Relaxed structures: KLaO2

Hydrostatic pressure was applied to KLaO2. The atoms and the lattice relaxed at each pressure.

KLaO2 (R-3m), relaxed in AM05 (VASP):
{"group": "R-3m", "cell": {"a": 3.698, "c": 18.679}, "sites": [["K", "3a", 0, 0, 0], ["La", "3b", 0, 0, 0.5], ["O", "6c", 0, 0, 0.2301]]}

KLaO2 (R-3m), relaxed in r2SCAN (VASP):
{"group": "R-3m", "cell": {"a": 3.712, "c": 18.642}, "sites": [["K", "3a", 0, 0, 0], ["La", "3b", 0, 0, 0.5], ["O", "6c", 0, 0, 0.231]]}

KLaO2 (R-3m), relaxed in LDA (CP2K):
{"group": "R-3m", "cell": {"a": 3.671, "c": 18.209}, "sites": [["K", "3a", 0, 0, 0], ["La", "3b", 0, 0, 0.5], ["O", "6c", 0, 0, 0.232]]}

KLaO2 (R-3m), at 2.5 GPa, relaxed in PBEsol (Quantum ESPRESSO):
{"group": "R-3m", "cell": {"a": 3.664, "c": 18.145}, "sites": [["K", "3a", 0, 0, 0], ["La", "3b", 0, 0, 0.5], ["O", "6c", 0, 0, 0.2321]]}

KLaO2 (R-3m), at 2.5 GPa, relaxed in AM05 (VASP):
{"group": "R-3m", "cell": {"a": 3.669, "c": 18.309}, "sites": [["K", "3a", 0, 0, 0], ["La", "3b", 0, 0, 0.5], ["O", "6c", 0, 0, 0.2313]]}

KLaO2 (R-3m), at 2.5 GPa, relaxed in r2SCAN (VASP):
{"group": "R-3m", "cell": {"a": 3.685, "c": 18.289}, "sites": [["K", "3a", 0, 0, 0], ["La", "3b", 0, 0, 0.5], ["O", "6c", 0, 0, 0.2321]]}

KLaO2 (R-3m), at 2.5 GPa, relaxed in LDA (CP2K):
{"group": "R-3m", "cell": {"a": 3.646, "c": 17.887}, "sites": [["K", "3a", 0, 0, 0], ["La", "3b", 0, 0, 0.5], ["O", "6c", 0, 0, 0.2331]]}

KLaO2 (R-3m), at 5 GPa, relaxed in PBEsol (Quantum ESPRESSO):
{"group": "R-3m", "cell": {"a": 3.641, "c": 17.833}, "sites": [["K", "3a", 0, 0, 0], ["La", "3b", 0, 0, 0.5], ["O", "6c", 0, 0, 0.2331]]}

KLaO2 (R-3m), at 5 GPa, relaxed in AM05 (VASP):
{"group": "R-3m", "cell": {"a": 3.645, "c": 17.99}, "sites": [["K", "3a", 0, 0, 0], ["La", "3b", 0, 0, 0.5], ["O", "6c", 0, 0, 0.2323]]}

KLaO2 (R-3m), at 5 GPa, relaxed in r2SCAN (VASP):
{"group": "R-3m", "cell": {"a": 3.662, "c": 17.98}, "sites": [["K", "3a", 0, 0, 0], ["La", "3b", 0, 0, 0.5], ["O", "6c", 0, 0, 0.2331]]}

KLaO2 (R-3m), at 5 GPa, relaxed in LDA (CP2K):
{"group": "R-3m", "cell": {"a": 3.626, "c": 17.602}, "sites": [["K", "3a", 0, 0, 0], ["La", "3b", 0, 0, 0.5], ["O", "6c", 0, 0, 0.234]]}

KLaO2 (R-3m), at 7.5 GPa, relaxed in PBEsol (Quantum ESPRESSO):
{"group": "R-3m", "cell": {"a": 3.622, "c": 17.552}, "sites": [["K", "3a", 0, 0, 0], ["La", "3b", 0, 0, 0.5], ["O", "6c", 0, 0, 0.2339]]}

KLaO2 (R-3m), at 7.5 GPa, relaxed in AM05 (VASP):
{"group": "R-3m", "cell": {"a": 3.624, "c": 17.704}, "sites": [["K", "3a", 0, 0, 0], ["La", "3b", 0, 0, 0.5], ["O", "6c", 0, 0, 0.2332]]}

KLaO2 (R-3m), at 7.5 GPa, relaxed in r2SCAN (VASP):
{"group": "R-3m", "cell": {"a": 3.643, "c": 17.7}, "sites": [["K", "3a", 0, 0, 0], ["La", "3b", 0, 0, 0.5], ["O", "6c", 0, 0, 0.2339]]}

KLaO2 (R-3m), at 7.5 GPa, relaxed in LDA (CP2K):
{"group": "R-3m", "cell": {"a": 3.608, "c": 17.341}, "sites": [["K", "3a", 0, 0, 0], ["La", "3b", 0, 0, 0.5], ["O", "6c", 0, 0, 0.2348]]}
